Ba8Zn3HgO12 (P1)

Ba8Zn3HgO12 was derived from Ba2ZnO3 (C2/c) by replacing 25% of the Zn by Hg in an ordered pattern.

How was it computed?
The geometry is from HSE06 (VASP, 520 eV cutoff). Values from r2SCAN (VASP) and the machine-learned potential MACE-MPA-0 follow a separate relaxation.

Computing times, on virtual CPUs of a shared Intel Xeon server
Method | k-points | One run
HSE06 (VASP) | 2×2×1 | 6.6 min on 16 CPUs
r2SCAN (VASP) | 4×4×2 | 9.9 min on 16 CPUs
MACE-MPA-0 | n/a | under 1 s on 1 CPU
One run is the wall time to compute the 24-atom cell from scratch, at fixed geometry with those k-points, plus any analysis of its bands, orbitals and charges, which differs between methods. Semilocal runs correct the energies, forces and stresses of HSE06 (VASP) for a coarse k-mesh, and a single run's time leaves them out.

Spin-orbit coupling is left out of the properties listed below, though the crystal holds Hg. The HSE06 k-mesh is coarse, which can put its gap about 0.1 eV off.

What does the calculation predict?
Property | HSE06 | r2SCAN | MACE-MPA-0
Band gap (eV) | 3.56 | 2.50 | n/a
Formation energy (eV/atom) | −2.199 | −2.378 | −2.206
Volume per atom (Å³) | 17.97 | 17.93 | 18.94
Harmonic-mean electron mass (m_e) | n/a | 0.680 | n/a

In HSE06 the gap is nearly direct.

What is known of its stability?
Its HSE06 energy of mixing from Ba2ZnO3 and Ba2HgO3 in the C2/c structure is +6 meV/atom.

Where are the atoms?
The crystal is triclinic (P1). Its primitive cell in extended XYZ format, in Å:
24
Lattice="3.0206 -5.7768 0.0117 2.9266 5.7287 -0.0164 -0.8221 -0.0246 12.607" pbc="T T T"
O 2.836 -5.722 3.184
O -0.518 -0.197 9.406
O 2.783 -1.08 3.145
O 2.31 1.274 9.319
O 3.323 -2.235 11.046
O 1.79 1.957 1.705
O 1.529 -1.948 7.925
O 3.727 1.905 4.657
O 0.873 1.101 6.678
O 4.297 -1.182 5.838
O 3.841 1.172 12.309
O 1.244 -1.137 0.47
Hg 3.404 -0.176 10.509
Zn 1.48 0.022 2.08
Zn 1.085 -0.04 8.3
Zn 4.094 -0.018 4.236
Ba 1.116 2.335 4.37
Ba 4.088 -2.413 8.141
Ba 4.38 2.359 1.944
Ba 0.66 -2.413 10.72
Ba 0.514 1.125 11.701
Ba 4.493 -1.237 1.016
Ba 4.115 1.157 7.205
Ba 1.109 -1.211 5.335